Computed properties of Rb2ZnCl4 (I4/mmm)

Rb2ZnCl4 was modelled from Rb2CdCl4 (I4/mmm) by replacing Cd by Zn.

r2SCAN: meta-GGA DFT (our DFT code), gave the structure
HSE06: hybrid DFT (our DFT code), at the r2SCAN geometry
PBEsol: plane-wave DFT (our DFT code), relaxed for itself
LDA+U: plane-wave DFT (VASP; U = 7.5 eV on Zn d), at the r2SCAN geometry

Computing times, on virtual CPUs of a shared AMD EPYC server
Method | k-points | One run
r2SCAN (our DFT code) | 5×5×5 | 27 s on 1 CPU
PBEsol (our DFT code) | 5×5×5 | 18 s on 1 CPU
LDA+U (VASP) | 5×5×5 | not given
v2-sregTM (VASP) | 5×5×5 | not given
rSCAN (GPAW) | 5×5×5 | not given
HSE06 (our DFT code) | 3×3×3 | 27 s on 1 CPU
B3LYP (our DFT code) | 3×3×3 | 31 s on 1 CPU
HSE06+BSE (VASP) | 5×5×5 | not given
One run is the wall time to compute the 7-atom cell from scratch, at fixed geometry with those k-points, plus any analysis of its bands, orbitals and charges, which differs between methods. The time of a method with +BSE in its name includes its semilocal bands and screening, but not the run whose gap it borrows.

{"space_group": "I4/mmm (No. 139)", "abc_angstrom": [4.989, 4.989, 15.952], "angles": [90, 90, 90], "sites": [["Cl", "4c", 0, 0.5, 0], ["Cl", "4e", 0, 0, 0.1522], ["Rb", "4e", 0, 0, 0.3592], ["Zn", "2a", 0, 0, 0]]}

Zn has 6 Cl at 2.43 to 2.49 Å.

At 0 K, r2SCAN finds no imaginary vibration at the zone centre.

Property | Method and value
Band gap (eV) | r2SCAN gives 3.92, HSE06 gives 4.78, PBEsol gives 3.28, LDA+U gives 3.21
Formation energy (eV/atom) | r2SCAN gives −1.888, PBEsol gives −1.665
Volume per atom (Å³) | r2SCAN gives 28.36, PBEsol gives 27.62
Mean static permittivity | r2SCAN gives 11.6, PBEsol gives 12.3
Bulk modulus (GPa) | PBEsol gives 22
Harmonic-mean electron mass (m_e) | r2SCAN gives 0.531, PBEsol gives 0.512, LDA+U gives 0.468
Harmonic-mean hole mass (m_e) | r2SCAN gives 0.94, PBEsol gives 0.86

In r2SCAN the gap is indirect; the valence edge is mainly Cl p. In VASP, PBEsol gives a mean static permittivity of 11.1 (while in our DFT code it gives 12.3). Excitons were added by the Bethe-Salpeter equation (HSE06+BSE, in VASP), on PBEsol bands moved rigidly to the gap of HSE06. In tests, such excitons' binding energies lay up to 35% above those of published calculations. The ions are held still. In a polar crystal their screening weakens the real binding, at times severalfold if it is well under 1 eV. The equation's k-mesh and limited bands can put its refractive index 5% off, or 10% near the absorption edge. HSE06's gap is often 1 to 3 eV too narrow in a wide-gap crystal, and about 1 eV in a thin film, which puts the excitons too low by as much, and an index up to 15% too high. In HSE06+BSE, the lowest direct exciton's binding energy is 0.86 eV, the lowest bright exciton's energy is 4.29 eV and the mean refractive index at 589 nm is 1.85. The binding energy counts from the smallest direct gap, and that exciton is bright.